Computed properties of GeCP2H5I3 (Amm2)

This crystal was derived from SnCN2H5I3 (Amm2) by replacing N by P, then replacing Sn by Ge.

Method
Our DFT code relaxed the cell in r2SCAN, with our DFT code's soft PAW datasets, plane waves to 500 eV, Gaussian smearing of 0.02 eV. That geometry also served for the hybrid HSE06@PBE (GPAW).

Computing times, on virtual CPUs of a shared Intel Xeon (Granite Rapids) server
Method | k-points | One run
r2SCAN (our DFT code) | 4×4×4 | 2.1 min on 1 CPU
r2SCAN (VASP) | 4×4×4 | not given
LAK (VASP) | 4×4×4 | not given
HSE06@PBE (GPAW) | 2×2×2 | not given
One run is the wall time to compute the 12-atom cell from scratch, at fixed geometry with those k-points, plus any analysis of its bands, orbitals and charges, which differs between methods.

A machine-learned potential finds that this structure, once disturbed, distorts and gains at least 141 meV per atom. Spin-orbit coupling is left out of the properties listed below, though the crystal holds I. The formation energy's elemental references include diamond-cubic C, the I2 molecule and orthorhombic P.

Structure
The crystal is orthorhombic (Amm2). Its primitive cell in fractional coordinates:
a, b, c = 7.164, 6.664, 6.664 Å; α, β, γ = 76.78°, 90°, 90°
H 0.8005 0.3012 0.3012
H 0.1995 0.3012 0.3012
H 0.6342 0.0937 0.0937
H 0.3658 0.0937 0.0937
H 0 0.9867 0.9867
C 0 0.0906 0.0906
P 0.7947 0.1676 0.1676
P 0.2053 0.1676 0.1676
Ge 0.5 0.5509 0.5509
I 0.5 0.6372 0.1397
I 0.5 0.1397 0.6372
I 0 0.5431 0.5431

Properties
Property | Method and value
Band gap (eV) | r2SCAN gives 1.13, HSE06@PBE gives 1.56
Formation energy (eV/atom) | r2SCAN gives 0.061
Volume per atom (Å³) | r2SCAN gives 25.81
Harmonic-mean electron mass (m_e) | r2SCAN gives 0.412

In r2SCAN the gap is indirect; the valence edge is mainly P p and I p; the conduction edge is mainly Ge p. The machine-learned potential PET-OMAD-S disagrees on the volume per atom, giving 21.88 Å³. PBE in our DFT code disagrees on the volume per atom, giving 27.95 Å³.

Stability
At 0 K, PBE in our DFT code finds it unstable, with imaginary vibration at the zone centre (down to 745i cm⁻¹). In r2SCAN it is unstable against its elements.